Relaxed structures: Pt4Cu5Ge

Films of Pt4Cu5Ge were cut with (001) or (100) faces. Each has the bulk's composition, and bare surfaces. Indices refer to the conventional cell of the ordered crystal (P-1). The in-plane lattice was held at the bulk's, and all atoms relaxed.

Pt4Cu5Ge (P-1), relaxed in PBEsol:
{"group": "P-1", "cell": {"a": 4.437, "b": 5.263, "c": 6.092, "alpha": 75.97, "beta": 74.17, "gamma": 79.06}, "sites": [["Cu", "1a", 0, 0, 0], ["Cu", "2i", 0.2196, 0.2826, 0.5993], ["Cu", "2i", 0.4148, 0.0845, 0.2021], ["Ge", "1c", 0, 0.5, 0], ["Pt", "2i", 0.1808, 0.7892, 0.6127], ["Pt", "2i", 0.3773, 0.603, 0.1984]]}

The (001) surface of Pt4Cu5Ge (P-1), 11.5 Å film, relaxed in r2SCAN:
20
Lattice="5.294 0.0134 0 -0.8355 4.3734 0 0 0 23.3407" pbc="T T F"
Cu 1.675 2.551 6.565
Pt 4.332 2.713 6.785
Cu 0.446 0.677 7.497
Pt 2.998 0.455 7.555
Cu 0.656 2.98 8.815
Ge 3.237 2.971 8.882
Cu 1.775 0.904 9.891
Pt 4.485 1.002 9.89
Pt 2.135 3.249 11.066
Cu -0.477 3.318 11.107
Cu 3.253 1.198 12.234
Pt 0.641 1.267 12.275
Pt 3.585 3.527 13.45
Cu 1.001 3.612 13.45
Cu 2.12 1.536 14.525
Ge 4.833 1.559 14.459
Cu 2.33 3.839 15.843
Pt -0.222 4.061 15.785
Pt 3.738 1.816 16.556
Cu 1.101 1.965 16.776

The (001) surface of Pt4Cu5Ge (P-1), 11.5 Å film, relaxed in PBEsol:
20
Lattice="5.2631 0 0 -0.8416 4.3563 0 0 0 23.3407" pbc="T T F"
Cu 1.677 2.524 6.588
Pt 4.319 2.69 6.799
Cu 0.452 0.673 7.541
Pt 3.003 0.442 7.562
Cu 0.646 2.969 8.831
Ge 3.212 2.936 8.894
Cu 1.771 0.897 9.892
Pt 4.457 0.979 9.903
Pt 2.11 3.234 11.076
Cu -0.487 3.298 11.112
Cu 3.235 1.191 12.229
Pt 0.638 1.255 12.265
Pt 3.554 3.51 13.438
Cu 0.977 3.592 13.449
Ge 4.8 1.553 14.447
Cu 2.102 1.52 14.51
Cu 2.296 3.816 15.8
Pt -0.255 4.047 15.778
Pt 3.692 1.799 16.542
Cu 1.071 1.965 16.752

The (100) surface of Pt4Cu5Ge (P-1), 8.5 Å film, relaxed in r2SCAN:
20
Lattice="6.1216 -0.0048 0 -1.2863 5.1354 0 0 0 20.7412" pbc="T T F"
Cu 4.192 5.106 6.564
Pt 4.894 2.615 6.853
Cu 3.088 0.879 7.299
Pt 2.388 3.516 7.536
Ge 0.773 1.749 7.84
Cu 0 4.46 8.204
Pt 5 0.46 9.014
Cu 4.238 2.99 9.278
Pt 2.321 1.256 9.788
Cu 1.766 3.906 10.013
Cu -0.687 4.657 10.729
Pt 0.043 2.172 10.954
Cu 4.249 0.433 11.463
Pt 3.486 2.964 11.727
Cu 1.079 4.104 12.537
Ge 1.591 1.68 12.901
Pt 4.812 5.043 13.205
Cu 5.398 2.544 13.442
Pt 3.592 0.808 13.888
Cu 3.008 3.453 14.177

The (100) surface of Pt4Cu5Ge (P-1), 8.5 Å film, relaxed in PBEsol:
20
Lattice="6.0922 0 0 -1.2761 5.106 0 0 0 20.7412" pbc="T T F"
Cu 5.439 0.064 6.586
Pt 4.86 2.676 6.873
Cu 3.016 0.983 7.336
Pt 2.336 3.57 7.504
Ge 0.706 1.866 8.073
Cu -0.021 4.512 8.236
Pt 4.908 0.455 9.011
Cu 4.161 3.002 9.252
Pt 2.355 1.228 9.898
Cu 1.785 3.866 10.015
Cu -0.705 4.652 10.726
Pt 0.001 2.183 10.843
Cu 4.287 0.409 11.49
Pt 3.54 2.956 11.731
Cu 1.101 4.005 12.505
Ge 1.65 1.545 12.668
Pt 4.836 4.948 13.237
Cu 5.432 2.428 13.406
Pt 3.588 0.735 13.869
Cu 3.01 3.347 14.155
